Relaxed structures: Bi2Te3

Sheets with different numbers of (0001) layers were taken from layered Bi2Te3, stacked as in the bulk. Each sheet stands free in vacuum, and its atoms and in-plane lattice relaxed.

A sheet of Bi2Te3 (R-3m), 1 layer, relaxed in PBE+D3(BJ) (VASP):
5
Lattice="4.3486 0 0 -2.1743 3.766 0 0 0 20.5161" pbc="T T F"
Te 0 2.511 6.467
Bi 2.174 1.255 8.213
Te 0 0 10.258
Bi 0 2.511 12.303
Te 2.174 1.255 14.049

A sheet of Bi2Te3 (R-3m), 1 layer, relaxed in r2SCAN+rVV10 (VASP):
5
Lattice="4.3717 0 0 -2.1858 3.786 0 0 0 20.5161" pbc="T T F"
Te 0 2.524 6.478
Bi 2.186 1.262 8.204
Te 0 0 10.258
Bi 0 2.524 12.312
Te 2.186 1.262 14.038

A sheet of Bi2Te3 (R-3m), 2 layers, relaxed in PBE+D3(BJ) (VASP):
10
Lattice="4.3644 0 0 -2.1822 3.7797 0 0 0 30.6075" pbc="T T F"
Te 0 2.52 6.443
Bi 2.182 1.26 8.176
Te 0 0 10.222
Bi 0 2.52 12.249
Te 2.182 1.26 14.001
Te 0 0 16.606
Bi 0 2.52 18.359
Te 2.182 1.26 20.385
Bi 0 0 22.431
Te 0 2.52 24.165

A sheet of Bi2Te3 (R-3m), 2 layers, relaxed in r2SCAN+rVV10 (VASP):
10
Lattice="4.3819 0 0 -2.1909 3.7948 0 0 0 30.6075" pbc="T T F"
Te 0 2.53 6.258
Bi 2.191 1.265 7.976
Te 0 0 10.029
Bi 0 2.53 12.073
Te 2.191 1.265 13.804
Te 0 0 16.804
Bi 0 2.53 18.535
Te 2.191 1.265 20.579
Bi 0 0 22.632
Te 0 2.53 24.35

A sheet of Bi2Te3 (R-3m), 3 layers, relaxed in PBE+D3(BJ) (VASP):
15
Lattice="4.3712 0 0 -2.1856 3.7856 0 0 0 40.6989" pbc="T T F"
Te 0 2.524 6.438
Bi 2.186 1.262 8.167
Te 0 0 10.211
Bi 0 2.524 12.232
Te 2.186 1.262 13.982
Te 0 0 16.575
Bi 0 2.524 18.318
Te 2.186 1.262 20.349
Bi 0 0 22.38
Te 0 2.524 24.124
Te 2.186 1.262 26.717
Bi 0 0 28.466
Te 0 2.524 30.488
Bi 2.186 1.262 32.531
Te 0 0 34.261

A sheet of Bi2Te3 (R-3m), 3 layers, relaxed in r2SCAN+rVV10 (VASP):
15
Lattice="4.3868 0 0 -2.1934 3.7991 0 0 0 40.6989" pbc="T T F"
Te 0 2.533 6.057
Bi 2.193 1.266 7.773
Te 0 0 9.824
Bi 0 2.533 11.865
Te 2.193 1.266 13.594
Te 0 0 16.58
Bi 0 2.533 18.306
Te 2.193 1.266 20.349
Bi 0 0 22.393
Te 0 2.533 24.119
Te 2.193 1.266 27.105
Bi 0 0 28.834
Te 0 2.533 30.875
Bi 2.193 1.266 32.926
Te 0 0 34.642
